Trigonal WVAlC from first principles

This crystal was modelled from NbVAlC (P-3m1; itself made from Nb2AlC by substitution) by replacing Nb by W.

Method
PBEsol: plane-wave DFT (GPAW), gave the structure
SevenNet-l3i5: machine-learned potential, relaxed for itself
RPBE: plane-wave DFT (VASP), relaxed for itself

Computing times, on virtual CPUs of a shared server
Method | k-points | One run
PBEsol (GPAW) | 14×14×3 | 3 min on 4 CPUs
RPBE (VASP) | 14×14×3 | not given
rSCAN (VASP) | 14×14×3 | not given
SevenNet-l3i5 | n/a | 1.1 s on 1 CPU
One run is the wall time to compute the 8-atom cell from scratch, at fixed geometry with those k-points, plus any analysis of its bands, orbitals and charges, which differs between methods.

The density of states is a broadened average over interpolated bands, and can be 20% or more from the value at the Fermi level itself. The formation energy's elemental references include diamond-cubic C.

Structure
The crystal is trigonal (P-3m1). Its primitive cell in JSON:
{"lattice_angstrom": [[1.4576, 0.0, 2.5247], [-2.9152, 0.0, 0.0], [0.0, -13.45, 0.0]], "species": ["C", "C", "Al", "Al", "V", "V", "W", "W"], "fractional": [[0.0, 0.0, 0.0], [0.0, 0.0, 0.5], [0.3333, 0.6667, 0.7402], [0.6667, 0.3333, 0.2598], [0.6667, 0.3333, 0.5819], [0.3333, 0.6667, 0.4181], [0.3333, 0.6667, 0.0967], [0.6667, 0.3333, 0.9033]]}

Properties
Method | Formation energy (eV/atom) | Volume per atom (Å³) | Bulk modulus (GPa) | Density of states at E_F (states/eV per atom)
PBEsol | −0.299 | 12.37 | n/a | 0.50
SevenNet-l3i5 | −0.288 | 12.86 | 170 | n/a
RPBE | −0.286 | 12.85 | n/a | 0.53

It has no band gap in PBEsol, and the states at the Fermi level are mainly V d and W d.

Stability
At 0 K, SevenNet-l3i5 finds no imaginary vibration in a supercell of 32 atoms.